Relaxed structures: Ta5Nb3C2N2

In Ta5Nb3C2N2, one Nb atom in 12 (site 1 of 3) was replaced by V, Sb or Hf. All runs used one cell of 48 atoms, in which the atoms and the lattice relaxed.

Ta5Nb3C2N2 (P3m1), relaxed in r2SCAN+rVV10:
{"group": "P3m1", "cell": {"a": 3.105, "c": 19.55}, "sites": [["C", "1a", 0, 0, 0.4997], ["C", "1a", 0, 0, 0.999], ["N", "1a", 0, 0, 0.2487], ["N", "1a", 0, 0, 0.7508], ["Nb", "1b", "1/3", "2/3", 0.0639], ["Nb", "1b", "1/3", "2/3", 0.3124], ["Nb", "1b", "1/3", "2/3", 0.5645], ["Ta", "1b", "1/3", "2/3", 0.8134], ["Ta", "1c", "2/3", "1/3", 0.1872], ["Ta", "1c", "2/3", "1/3", 0.4366], ["Ta", "1c", "2/3", "1/3", 0.6881], ["Ta", "1c", "2/3", "1/3", 0.9357]]}

V substituting for Nb (site 1 of 3) in Ta5Nb3C2N2 (P3m1), 1 in 12, relaxed in r2SCAN:
{"group": "P3m1", "cell": {"a": 6.209, "c": 19.547}, "sites": [["C", "1b", "1/3", "2/3", 0.0002], ["C", "1b", "1/3", "2/3", 0.5006], ["C", "3d", 0.3271, 0.1636, 0.9987], ["C", "3d", 0.3334, 0.1667, 0.5006], ["N", "1b", "1/3", "2/3", 0.2486], ["N", "1b", "1/3", "2/3", 0.753], ["N", "3d", 0.3318, 0.1659, 0.7523], ["N", "3d", 0.3336, 0.1668, 0.2486], ["Nb", "1a", 0, 0, 0.4357], ["Nb", "1a", 0, 0, 0.6881], ["Nb", "3d", 0, 0.5, 0.4357], ["Nb", "3d", 0.0005, 0.5003, 0.6887], ["Nb", "3d", 0.5002, 0.0005, 0.9356], ["Ta", "1a", 0, 0, 0.1859], ["Ta", "1c", "2/3", "1/3", 0.0626], ["Ta", "1c", "2/3", "1/3", 0.3116], ["Ta", "1c", "2/3", "1/3", 0.5639], ["Ta", "1c", "2/3", "1/3", 0.813], ["Ta", "3d", 0.1659, 0.3318, 0.8146], ["Ta", "3d", 0.1662, 0.3323, 0.063], ["Ta", "3d", 0.1667, 0.3334, 0.5638], ["Ta", "3d", 0.1667, 0.3334, 0.3116], ["Ta", "3d", 0.5, 0.0001, 0.1856], ["V", "1a", 0, 0, 0.9404]]}

V substituting for Nb (site 1 of 3) in Ta5Nb3C2N2 (P3m1), 1 in 12, relaxed in PBEsol:
{"group": "P3m1", "cell": {"a": 6.189, "c": 19.381}, "sites": [["C", "1b", "1/3", "2/3", 0.5005], ["C", "1b", "1/3", "2/3", 0.9999], ["C", "3d", 0.3272, 0.1636, 0.9983], ["C", "3d", 0.3334, 0.1667, 0.5005], ["N", "1b", "1/3", "2/3", 0.2488], ["N", "1b", "1/3", "2/3", 0.7525], ["N", "3d", 0.3319, 0.166, 0.7519], ["N", "3d", 0.3335, 0.1668, 0.2488], ["Nb", "1a", 0, 0, 0.436], ["Nb", "1a", 0, 0, 0.6889], ["Nb", "3d", 0, 0.5, 0.436], ["Nb", "3d", 0.0006, 0.5003, 0.6895], ["Nb", "3d", 0.5001, 0.0003, 0.9358], ["Ta", "1a", 0, 0, 0.1866], ["Ta", "1c", "2/3", "1/3", 0.0622], ["Ta", "1c", "2/3", "1/3", 0.3113], ["Ta", "1c", "2/3", "1/3", 0.5639], ["Ta", "1c", "2/3", "1/3", 0.8123], ["Ta", "3d", 0.166, 0.3319, 0.8139], ["Ta", "3d", 0.1661, 0.3323, 0.0627], ["Ta", "3d", 0.1667, 0.3334, 0.5639], ["Ta", "3d", 0.1667, 0.3334, 0.3113], ["Ta", "3d", 0.5, 0.0001, 0.1864], ["V", "1a", 0, 0, 0.9405]]}

V substituting for Nb (site 1 of 3) in Ta5Nb3C2N2 (P3m1), 1 in 12, relaxed in r2SCAN+rVV10:
{"group": "P3m1", "cell": {"a": 6.195, "c": 19.51}, "sites": [["C", "1b", "1/3", "2/3", 0.0002], ["C", "1b", "1/3", "2/3", 0.5006], ["C", "3d", 0.327, 0.1635, 0.9987], ["C", "3d", 0.3334, 0.1667, 0.5006], ["N", "1b", "1/3", "2/3", 0.2486], ["N", "1b", "1/3", "2/3", 0.753], ["N", "3d", 0.3318, 0.1659, 0.7523], ["N", "3d", 0.3336, 0.1668, 0.2486], ["Nb", "1a", 0, 0, 0.4356], ["Nb", "1a", 0, 0, 0.6881], ["Nb", "3d", 0, 0.5, 0.4356], ["Nb", "3d", 0.0005, 0.5003, 0.6886], ["Nb", "3d", 0.5002, 0.0005, 0.9356], ["Ta", "1a", 0, 0, 0.1858], ["Ta", "1c", "2/3", "1/3", 0.0627], ["Ta", "1c", "2/3", "1/3", 0.3116], ["Ta", "1c", "2/3", "1/3", 0.564], ["Ta", "1c", "2/3", "1/3", 0.8131], ["Ta", "3d", 0.1659, 0.3317, 0.8148], ["Ta", "3d", 0.1662, 0.3324, 0.0631], ["Ta", "3d", 0.1667, 0.3334, 0.5639], ["Ta", "3d", 0.1667, 0.3334, 0.3116], ["Ta", "3d", 0.5, 0.0001, 0.1856], ["V", "1a", 0, 0, 0.9402]]}

Sb substituting for Nb (site 1 of 3) in Ta5Nb3C2N2 (P3m1), 1 in 12, relaxed in r2SCAN:
{"group": "P3m1", "cell": {"a": 6.213, "c": 19.767}, "sites": [["C", "1b", "1/3", "2/3", 0.0035], ["C", "1b", "1/3", "2/3", 0.5], ["C", "3d", 0.3335, 0.1668, 0.4999], ["C", "3d", 0.3361, 0.1681, 0.0053], ["N", "1b", "1/3", "2/3", 0.2508], ["N", "1b", "1/3", "2/3", 0.7464], ["N", "3d", 0.3313, 0.1657, 0.7485], ["N", "3d", 0.3324, 0.1662, 0.251], ["Nb", "1a", 0, 0, 0.4358], ["Nb", "1a", 0, 0, 0.6846], ["Nb", "3d", 0.5, 0.0001, 0.4357], ["Nb", "3d", 0.501, 0.0019, 0.6854], ["Nb", "3d", 0.5029, 0.0057, 0.9409], ["Sb", "1a", 0, 0, 0.9145], ["Ta", "1a", 0, 0, 0.1891], ["Ta", "1c", "2/3", "1/3", 0.0694], ["Ta", "1c", "2/3", "1/3", 0.3126], ["Ta", "1c", "2/3", "1/3", 0.5626], ["Ta", "1c", "2/3", "1/3", 0.812], ["Ta", "3d", 0.0002, 0.5001, 0.1889], ["Ta", "3d", 0.166, 0.332, 0.0664], ["Ta", "3d", 0.1667, 0.3334, 0.5626], ["Ta", "3d", 0.1667, 0.3335, 0.3132], ["Ta", "3d", 0.1704, 0.3408, 0.8083]]}

Sb substituting for Nb (site 1 of 3) in Ta5Nb3C2N2 (P3m1), 1 in 12, relaxed in PBEsol:
{"group": "P3m1", "cell": {"a": 6.194, "c": 19.583}, "sites": [["C", "1b", "1/3", "2/3", 0.003], ["C", "1b", "1/3", "2/3", 0.5], ["C", "3d", 0.3336, 0.1668, 0.4999], ["C", "3d", 0.3358, 0.1679, 0.0044], ["N", "1b", "1/3", "2/3", 0.2509], ["N", "1b", "1/3", "2/3", 0.7464], ["N", "3d", 0.3314, 0.1657, 0.7485], ["N", "3d", 0.3327, 0.1663, 0.2509], ["Nb", "1a", 0, 0, 0.4361], ["Nb", "1a", 0, 0, 0.6859], ["Nb", "3d", 0.5, 0, 0.4362], ["Nb", "3d", 0.501, 0.002, 0.6866], ["Nb", "3d", 0.5024, 0.0049, 0.9406], ["Sb", "1a", 0, 0, 0.9157], ["Ta", "1a", 0, 0, 0.1894], ["Ta", "1c", "2/3", "1/3", 0.0685], ["Ta", "1c", "2/3", "1/3", 0.3123], ["Ta", "1c", "2/3", "1/3", 0.5628], ["Ta", "1c", "2/3", "1/3", 0.8113], ["Ta", "3d", 0.0003, 0.5002, 0.1892], ["Ta", "3d", 0.166, 0.332, 0.066], ["Ta", "3d", 0.1667, 0.3334, 0.5627], ["Ta", "3d", 0.1667, 0.3335, 0.3128], ["Ta", "3d", 0.1703, 0.3406, 0.808]]}

Sb substituting for Nb (site 1 of 3) in Ta5Nb3C2N2 (P3m1), 1 in 12, relaxed in r2SCAN+rVV10:
{"group": "P3m1", "cell": {"a": 6.199, "c": 19.715}, "sites": [["C", "1b", "1/3", "2/3", 0.0033], ["C", "1b", "1/3", "2/3", 0.5001], ["C", "3d", 0.3335, 0.1668, 0.4999], ["C", "3d", 0.3354, 0.1677, 0.0049], ["N", "1b", "1/3", "2/3", 0.2507], ["N", "1b", "1/3", "2/3", 0.7467], ["N", "3d", 0.3313, 0.1656, 0.7487], ["N", "3d", 0.3325, 0.1662, 0.2508], ["Nb", "1a", 0, 0, 0.4357], ["Nb", "1a", 0, 0, 0.6848], ["Nb", "3d", 0.5, 0.0001, 0.4356], ["Nb", "3d", 0.5009, 0.0018, 0.6855], ["Nb", "3d", 0.5026, 0.0053, 0.9405], ["Sb", "1a", 0, 0, 0.9155], ["Ta", "1a", 0, 0, 0.1889], ["Ta", "1c", "2/3", "1/3", 0.069], ["Ta", "1c", "2/3", "1/3", 0.3126], ["Ta", "1c", "2/3", "1/3", 0.5629], ["Ta", "1c", "2/3", "1/3", 0.8122], ["Ta", "3d", 0.0003, 0.5001, 0.1886], ["Ta", "3d", 0.1661, 0.3321, 0.0664], ["Ta", "3d", 0.1667, 0.3335, 0.5628], ["Ta", "3d", 0.1667, 0.3335, 0.3132], ["Ta", "3d", 0.1703, 0.3406, 0.8088]]}

Hf substituting for Nb (site 1 of 3) in Ta5Nb3C2N2 (P3m1), 1 in 12, relaxed in r2SCAN:
{"group": "P3m1", "cell": {"a": 6.229, "c": 19.624}, "sites": [["C", "1b", "1/3", "2/3", 0.0015], ["C", "1b", "1/3", "2/3", 0.5002], ["C", "3d", 0.3334, 0.1667, 0.5002], ["C", "3d", 0.3358, 0.1679, 0.0021], ["Hf", "1a", 0, 0, 0.9345], ["N", "1b", "1/3", "2/3", 0.2497], ["N", "1b", "1/3", "2/3", 0.7502], ["N", "3d", 0.3331, 0.1665, 0.2497], ["N", "3d", 0.3344, 0.1672, 0.7504], ["Nb", "1a", 0, 0, 0.4357], ["Nb", "1a", 0, 0, 0.6869], ["Nb", "3d", 0.0002, 0.5001, 0.9367], ["Nb", "3d", 0.5, 0, 0.4357], ["Nb", "3d", 0.5003, 0.0005, 0.687], ["Ta", "1a", 0, 0, 0.1874], ["Ta", "1c", "2/3", "1/3", 0.0654], ["Ta", "1c", "2/3", "1/3", 0.312], ["Ta", "1c", "2/3", "1/3", 0.563], ["Ta", "1c", "2/3", "1/3", 0.813], ["Ta", "3d", 0.0002, 0.5001, 0.1874], ["Ta", "3d", 0.1667, 0.3333, 0.3122], ["Ta", "3d", 0.1667, 0.3334, 0.563], ["Ta", "3d", 0.1668, 0.3336, 0.0649], ["Ta", "3d", 0.1672, 0.3343, 0.811]]}

Hf substituting for Nb (site 1 of 3) in Ta5Nb3C2N2 (P3m1), 1 in 12, relaxed in PBEsol:
{"group": "P3m1", "cell": {"a": 6.207, "c": 19.469}, "sites": [["C", "1b", "1/3", "2/3", 0.0011], ["C", "1b", "1/3", "2/3", 0.5], ["C", "3d", 0.3334, 0.1667, 0.5], ["C", "3d", 0.3359, 0.168, 0.0018], ["Hf", "1a", 0, 0, 0.9344], ["N", "1b", "1/3", "2/3", 0.2499], ["N", "1b", "1/3", "2/3", 0.7498], ["N", "3d", 0.3331, 0.1666, 0.2499], ["N", "3d", 0.3344, 0.1672, 0.7499], ["Nb", "1a", 0, 0, 0.4361], ["Nb", "1a", 0, 0, 0.6876], ["Nb", "3d", 0, 0.5, 0.9369], ["Nb", "3d", 0.5, 0, 0.436], ["Nb", "3d", 0.5003, 0.0006, 0.6877], ["Ta", "1a", 0, 0, 0.1881], ["Ta", "1c", "2/3", "1/3", 0.0652], ["Ta", "1c", "2/3", "1/3", 0.3118], ["Ta", "1c", "2/3", "1/3", 0.563], ["Ta", "1c", "2/3", "1/3", 0.8123], ["Ta", "3d", 0.0002, 0.5001, 0.1881], ["Ta", "3d", 0.1667, 0.3333, 0.563], ["Ta", "3d", 0.1667, 0.3333, 0.3119], ["Ta", "3d", 0.1668, 0.3336, 0.0646], ["Ta", "3d", 0.1672, 0.3344, 0.8103]]}

Hf substituting for Nb (site 1 of 3) in Ta5Nb3C2N2 (P3m1), 1 in 12, relaxed in r2SCAN+rVV10:
{"group": "P3m1", "cell": {"a": 6.215, "c": 19.586}, "sites": [["C", "1b", "1/3", "2/3", 0.0015], ["C", "1b", "1/3", "2/3", 0.5002], ["C", "3d", 0.3334, 0.1667, 0.5001], ["C", "3d", 0.3358, 0.1679, 0.0021], ["Hf", "1a", 0, 0, 0.9344], ["N", "1b", "1/3", "2/3", 0.2497], ["N", "1b", "1/3", "2/3", 0.7502], ["N", "3d", 0.3331, 0.1665, 0.2497], ["N", "3d", 0.3344, 0.1672, 0.7504], ["Nb", "1a", 0, 0, 0.4356], ["Nb", "1a", 0, 0, 0.6868], ["Nb", "3d", 0.0002, 0.5001, 0.9366], ["Nb", "3d", 0.5, 0, 0.4355], ["Nb", "3d", 0.5003, 0.0005, 0.6869], ["Ta", "1a", 0, 0, 0.1873], ["Ta", "1c", "2/3", "1/3", 0.0655], ["Ta", "1c", "2/3", "1/3", 0.3121], ["Ta", "1c", "2/3", "1/3", 0.5631], ["Ta", "1c", "2/3", "1/3", 0.8131], ["Ta", "3d", 0.0002, 0.5001, 0.1873], ["Ta", "3d", 0.1667, 0.3333, 0.3123], ["Ta", "3d", 0.1667, 0.3334, 0.5631], ["Ta", "3d", 0.1668, 0.3336, 0.065], ["Ta", "3d", 0.1672, 0.3343, 0.8112]]}
